Relaxed structures: MnSO4

A uniaxial stress strained MnSO4 along [010]. Positive strain is tensile. The atoms and the rest of the lattice relaxed, so that the only stress is the imposed one.

MnSO4 (Cmcm), spin-polarized, relaxed in PBE (VASP):
{"group": "Cmcm", "cell": {"a": 5.325, "b": 8.177, "c": 6.924}, "sites": [["Mn", "4a", 0, 0, 0], ["O", "8f", 0, 0.2487, 0.5725], ["O", "8g", 0.2305, 0.4561, 0.75], ["S", "4c", 0, 0.3481, 0.75]]}

MnSO4 (Cmcm), +0.8% uniaxial strain along [010], spin-polarized, relaxed in PBE (VASP):
{"group": "Cmcm", "cell": {"a": 5.315, "b": 8.243, "c": 6.91}, "sites": [["Mn", "4a", 0, 0, 0], ["O", "8f", 0, 0.2474, 0.5724], ["O", "8g", 0.2306, 0.4539, 0.75], ["S", "4c", 0, 0.3463, 0.75]]}

MnSO4 (Cmcm), +1.6% uniaxial strain along [010], spin-polarized, relaxed in PBE (VASP):
{"group": "Cmcm", "cell": {"a": 5.305, "b": 8.308, "c": 6.897}, "sites": [["Mn", "4a", 0, 0, 0], ["O", "8f", 0, 0.2461, 0.5723], ["O", "8g", 0.2308, 0.4517, 0.75], ["S", "4c", 0, 0.3446, 0.75]]}

MnSO4 (Cmcm), +2.4% uniaxial strain along [010], spin-polarized, relaxed in PBE (VASP):
{"group": "Cmcm", "cell": {"a": 5.296, "b": 8.373, "c": 6.884}, "sites": [["Mn", "4a", 0, 0, 0], ["O", "8f", 0, 0.245, 0.5722], ["O", "8g", 0.2309, 0.4496, 0.75], ["S", "4c", 0, 0.3429, 0.75]]}

MnSO4 (Cmcm), +2.4% uniaxial strain along [010], other dimensions held, spin-polarized, relaxed in PBE (VASP):
{"group": "Cmcm", "cell": {"a": 5.325, "b": 8.373, "c": 6.923}, "sites": [["Mn", "4a", 0, 0, 0], ["O", "8f", 0, 0.2441, 0.5732], ["O", "8g", 0.2301, 0.4486, 0.75], ["S", "4c", 0, 0.3423, 0.75]]}
